Trigonal K3CuCr2O8 from first principles

K3CuCr2O8 was modelled from K3NaCr2O8 (P-3m1) by replacing Na by Cu.

VASP relaxed the cell in PBE, with PBE PAW potentials (O, K_sv, Cr_pv, Cu), a 520 eV cutoff, Gaussian smearing of 0.02 eV. That geometry also served for the hybrid HSE06 (VASP) and PBE+U (GPAW; U = 3.7 eV on Cr 3d, U = 5.0 eV on Cu 3d). A copy was also relaxed with the machine-learned potential PET-OMat-S+D3(BJ).

Computing times, on virtual CPUs of a shared server
Method | k-points | One run
PBE (VASP) | 5×5×3 | not given
PBE+U (GPAW) | 5×5×3 | 4.3 min on 2 CPUs
r2SCAN (GPAW) | 5×5×3 | 12 min on 4 CPUs
HSE06 (VASP) | 3×3×2 | not given
PET-OMat-S+D3(BJ) | n/a | under 1 s on 1 CPU
One run is the wall time to compute the 14-atom cell from scratch, at fixed geometry with those k-points, plus any analysis of its bands, orbitals and charges, which differs between methods.

The HSE06 k-mesh misses a band edge, which was reached by a step of 0.10 eV along the PBE bands. The properties listed below are for a state with no moment on Cr.

The crystal is trigonal (P-3m1). Its primitive cell in extended XYZ format, in Å:
14
Lattice="5.7394 0 0 -2.8697 4.9705 0 0 0 7.5073" pbc="T T T"
O 1.504 0.868 6.175
O 4.235 0.868 6.175
O 2.87 3.234 6.175
O -1.366 4.102 1.332
O 1.366 4.102 1.332
O 0 1.737 1.332
O 0 3.314 3.558
O 2.87 1.657 3.949
Cu 0 0 0
K 0 0 3.754
K 2.87 1.657 1.297
K 0 3.314 6.21
Cr 2.87 1.657 5.59
Cr 0 3.314 1.917

Property | Method and value
Band gap (eV) | PBE gives 1.17, HSE06 gives 2.26, PBE+U gives 1.93
Formation energy (eV/atom) | PBE gives −1.817
Volume per atom (Å³) | PBE gives 15.30, PET-OMat-S+D3(BJ) gives 14.63
Bulk modulus (GPa) | PET-OMat-S+D3(BJ) gives 49
Highest TO phonon at Γ (cm⁻¹) | PBE gives 948, PET-OMat-S+D3(BJ) gives 953

In PBE the gap is direct; the valence edge is mainly Cu d; the conduction edge is mainly Cr d and O p.

At 0 K, PBE finds no imaginary vibration at the zone centre.